Relaxed structures: W2SSe3

In W2SSe3, every W atom was replaced by Mo or Sn. Each began in the structure of W2SSe3, and the atoms and the lattice relaxed within its symmetry.

W2SSe3 (P-3m1), relaxed in PBE+D3(BJ) (VASP):
{"group": "P-3m1", "cell": {"a": 3.248, "c": 25.266}, "sites": [["S", "2d", "1/3", "2/3", 0.4423], ["Se", "2d", "1/3", "2/3", 0.3142], ["Se", "2d", "1/3", "2/3", 0.8057], ["Se", "2d", "1/3", "2/3", 0.9402], ["W", "2d", "1/3", "2/3", 0.127], ["W", "2d", "1/3", "2/3", 0.6182]]}

W2SSe3 (P-3m1), relaxed in optB88-vdW (CP2K):
{"group": "P-3m1", "cell": {"a": 3.295, "c": 26.225}, "sites": [["S", "2d", "1/3", "2/3", 0.4411], ["Se", "2d", "1/3", "2/3", 0.3177], ["Se", "2d", "1/3", "2/3", 0.8077], ["Se", "2d", "1/3", "2/3", 0.9372], ["W", "2d", "1/3", "2/3", 0.1275], ["W", "2d", "1/3", "2/3", 0.6171]]}

Mo2SSe3 (P-3m1), relaxed in PBE+D3(BJ) (VASP):
{"group": "P-3m1", "cell": {"a": 3.244, "c": 25.144}, "sites": [["Mo", "2d", "1/3", "2/3", 0.1271], ["Mo", "2d", "1/3", "2/3", 0.6181], ["S", "2d", "1/3", "2/3", 0.4423], ["Se", "2d", "1/3", "2/3", 0.3143], ["Se", "2d", "1/3", "2/3", 0.8058], ["Se", "2d", "1/3", "2/3", 0.9401]]}

Mo2SSe3 (P-3m1), relaxed in optB88-vdW (CP2K):
{"group": "P-3m1", "cell": {"a": 3.306, "c": 26.104}, "sites": [["Mo", "2d", "1/3", "2/3", 0.1274], ["Mo", "2d", "1/3", "2/3", 0.617], ["S", "2d", "1/3", "2/3", 0.4415], ["Se", "2d", "1/3", "2/3", 0.3177], ["Se", "2d", "1/3", "2/3", 0.8077], ["Se", "2d", "1/3", "2/3", 0.9375]]}

Sn2SSe3 (P-3m1), unstable to distortion according to a learned potential, relaxed in PBE+D3(BJ) (VASP):
{"group": "P-3m1", "cell": {"a": 3.781, "c": 22.894}, "sites": [["S", "2d", "1/3", "2/3", 0.4465], ["Se", "2d", "1/3", "2/3", 0.2998], ["Se", "2d", "1/3", "2/3", 0.7945], ["Se", "2d", "1/3", "2/3", 0.9476], ["Sn", "2d", "1/3", "2/3", 0.1277], ["Sn", "2d", "1/3", "2/3", 0.621]]}

Sn2SSe3 (P-3m1), unstable to distortion according to a learned potential, relaxed in optB88-vdW (CP2K):
{"group": "P-3m1", "cell": {"a": 3.901, "c": 23.182}, "sites": [["S", "2d", "1/3", "2/3", 0.4479], ["Se", "2d", "1/3", "2/3", 0.3], ["Se", "2d", "1/3", "2/3", 0.7935], ["Se", "2d", "1/3", "2/3", 0.9475], ["Sn", "2d", "1/3", "2/3", 0.1277], ["Sn", "2d", "1/3", "2/3", 0.6194]]}

Sn2SSe3 (P-3m1), held on the lattice of W2SSe3, relaxed in PBE+D3(BJ) (VASP):
{"group": "P-3m1", "cell": {"a": 3.248, "c": 25.265}, "sites": [["S", "2d", "1/3", "2/3", 0.4513], ["Se", "2d", "1/3", "2/3", 0.296], ["Se", "2d", "1/3", "2/3", 0.783], ["Se", "2d", "1/3", "2/3", 0.955], ["Sn", "2d", "1/3", "2/3", 0.1275], ["Sn", "2d", "1/3", "2/3", 0.6142]]}

Sn2SSe3 (P-3m1), held on the lattice of W2SSe3, relaxed in optB88-vdW (CP2K):
{"group": "P-3m1", "cell": {"a": 3.295, "c": 26.234}, "sites": [["S", "2d", "1/3", "2/3", 0.4526], ["Se", "2d", "1/3", "2/3", 0.2926], ["Se", "2d", "1/3", "2/3", 0.7813], ["Se", "2d", "1/3", "2/3", 0.9554], ["Sn", "2d", "1/3", "2/3", 0.125], ["Sn", "2d", "1/3", "2/3", 0.6106]]}
